Relaxed structures: MgLaPt

In MgLaPt, every Mg atom was replaced by Al, Zn or Ag. Each began in the structure of MgLaPt, and the atoms and the lattice relaxed within its symmetry.

MgLaPt (P4/nmm), relaxed in PBEsol (our DFT code):
{"group": "P4/nmm", "origin": 2, "cell": {"a": 4.21, "c": 7.761}, "sites": [["La", "2c", 0.25, 0.25, 0.6559], ["Mg", "2a", 0.25, 0.75, 0], ["Pt", "2c", 0.25, 0.25, 0.2476]]}

MgLaPt (P4/nmm), relaxed in rVV10 (VASP):
{"group": "P4/nmm", "origin": 2, "cell": {"a": 4.322, "c": 7.84}, "sites": [["La", "2c", 0.25, 0.25, 0.6573], ["Mg", "2a", 0.25, 0.75, 0], ["Pt", "2c", 0.25, 0.25, 0.2456]]}

MgLaPt (P4/nmm), relaxed in r2SCAN+SOC (our DFT code):
{"group": "P4/nmm", "origin": 2, "cell": {"a": 4.255, "c": 7.808}, "sites": [["La", "2c", 0.25, 0.25, 0.6568], ["Mg", "2a", 0.25, 0.75, 0], ["Pt", "2c", 0.25, 0.25, 0.2413]]}

AlLaPt (P4/nmm), relaxed in PBEsol (our DFT code):
{"group": "P4/nmm", "origin": 2, "cell": {"a": 4.298, "c": 6.98}, "sites": [["Al", "2a", 0.25, 0.75, 0], ["La", "2c", 0.25, 0.25, 0.6509], ["Pt", "2c", 0.25, 0.25, 0.2054]]}

AlLaPt (P4/nmm), relaxed in rVV10 (VASP):
{"group": "P4/nmm", "origin": 2, "cell": {"a": 4.375, "c": 7.188}, "sites": [["Al", "2a", 0.25, 0.75, 0], ["La", "2c", 0.25, 0.25, 0.6594], ["Pt", "2c", 0.25, 0.25, 0.2085]]}

AlLaPt (P4/nmm), relaxed in r2SCAN+SOC (our DFT code):
{"group": "P4/nmm", "origin": 2, "cell": {"a": 4.326, "c": 7.084}, "sites": [["Al", "2a", 0.25, 0.75, 0], ["La", "2c", 0.25, 0.25, 0.6571], ["Pt", "2c", 0.25, 0.25, 0.2037]]}

ZnLaPt (P4/nmm), relaxed in PBEsol (our DFT code):
{"group": "P4/nmm", "origin": 2, "cell": {"a": 4.173, "c": 7.307}, "sites": [["La", "2c", 0.25, 0.25, 0.671], ["Pt", "2c", 0.25, 0.25, 0.236], ["Zn", "2a", 0.25, 0.75, 0]]}

ZnLaPt (P4/nmm), relaxed in rVV10 (VASP):
{"group": "P4/nmm", "origin": 2, "cell": {"a": 4.297, "c": 7.458}, "sites": [["La", "2c", 0.25, 0.25, 0.6706], ["Pt", "2c", 0.25, 0.25, 0.2432], ["Zn", "2a", 0.25, 0.75, 0]]}

ZnLaPt (P4/nmm), relaxed in r2SCAN+SOC (our DFT code):
{"group": "P4/nmm", "origin": 2, "cell": {"a": 4.224, "c": 7.358}, "sites": [["La", "2c", 0.25, 0.25, 0.6707], ["Pt", "2c", 0.25, 0.25, 0.2306], ["Zn", "2a", 0.25, 0.75, 0]]}

AgLaPt (P4/nmm), relaxed in PBEsol (our DFT code):
{"group": "P4/nmm", "origin": 2, "cell": {"a": 4.102, "c": 7.792}, "sites": [["Ag", "2a", 0.25, 0.75, 0], ["La", "2c", 0.25, 0.25, 0.6707], ["Pt", "2c", 0.25, 0.25, 0.2682]]}

AgLaPt (P4/nmm), relaxed in rVV10 (VASP):
{"group": "P4/nmm", "origin": 2, "cell": {"a": 4.229, "c": 7.982}, "sites": [["Ag", "2a", 0.25, 0.75, 0], ["La", "2c", 0.25, 0.25, 0.6702], ["Pt", "2c", 0.25, 0.25, 0.2744]]}

AgLaPt (P4/nmm), relaxed in r2SCAN+SOC (our DFT code):
{"group": "P4/nmm", "origin": 2, "cell": {"a": 4.152, "c": 7.904}, "sites": [["Ag", "2a", 0.25, 0.75, 0], ["La", "2c", 0.25, 0.25, 0.6694], ["Pt", "2c", 0.25, 0.25, 0.2672]]}

AgLaPt (P4/nmm), held on the lattice of MgLaPt, relaxed in r2SCAN (our DFT code):
{"group": "P4/nmm", "origin": 2, "cell": {"a": 4.249, "c": 7.857}, "sites": [["Ag", "2a", 0.25, 0.75, 0], ["La", "2c", 0.25, 0.25, 0.6699], ["Pt", "2c", 0.25, 0.25, 0.2682]]}

AgLaPt (P4/nmm), held on the lattice of MgLaPt, relaxed in PBEsol (our DFT code):
{"group": "P4/nmm", "origin": 2, "cell": {"a": 4.21, "c": 7.761}, "sites": [["Ag", "2a", 0.25, 0.75, 0], ["La", "2c", 0.25, 0.25, 0.671], ["Pt", "2c", 0.25, 0.25, 0.267]]}

AgLaPt (P4/nmm), held on the lattice of MgLaPt, relaxed in rVV10 (VASP):
{"group": "P4/nmm", "origin": 2, "cell": {"a": 4.322, "c": 7.839}, "sites": [["Ag", "2a", 0.25, 0.75, 0], ["La", "2c", 0.25, 0.25, 0.6697], ["Pt", "2c", 0.25, 0.25, 0.2731]]}

AgLaPt (P4/nmm), held on the lattice of MgLaPt, relaxed in r2SCAN+SOC (our DFT code):
{"group": "P4/nmm", "origin": 2, "cell": {"a": 4.254, "c": 7.808}, "sites": [["Ag", "2a", 0.25, 0.75, 0], ["La", "2c", 0.25, 0.25, 0.669], ["Pt", "2c", 0.25, 0.25, 0.2662]]}
